Relaxed structures: CoSi

Biaxial strain was applied to CoSi in the (001) plane. Positive strain is tensile. The atoms and the rest of the lattice relaxed, so that the only stress is the imposed one.

CoSi (P213), -1.5% biaxial strain in the (001) plane, relaxed in PBE (VASP):
{"group": "P2_12_12_1", "cell": {"a": 4.363, "b": 4.363, "c": 4.485}, "sites": [["Co", "4a", 0.1043, 0.6041, 0.1047], ["Si", "4a", 0.0937, 0.0942, 0.9074]]}

CoSi (P213), +1.5% biaxial strain in the (001) plane, relaxed in PBE (VASP):
{"group": "P2_12_12_1", "cell": {"a": 4.38, "b": 4.496, "c": 4.496}, "sites": [["Co", "4a", 0.1054, 0.1057, 0.6062], ["Si", "4a", 0.0939, 0.5927, 0.4076]]}

CoSi (P213), +3% biaxial strain in the (001) plane, relaxed in PBE (VASP):
{"group": "P2_12_12_1", "cell": {"a": 4.336, "b": 4.562, "c": 4.562}, "sites": [["Co", "4a", 0.1064, 0.107, 0.6083], ["Si", "4a", 0.0948, 0.5917, 0.4084]]}

CoSi (P213), +3% biaxial strain in the (001) plane, other dimensions held, relaxed in PBE (VASP):
{"group": "P2_12_12_1", "cell": {"a": 4.429, "b": 4.562, "c": 4.562}, "sites": [["Co", "4a", 0.1078, 0.108, 0.6091], ["Si", "4a", 0.0939, 0.5911, 0.4084]]}
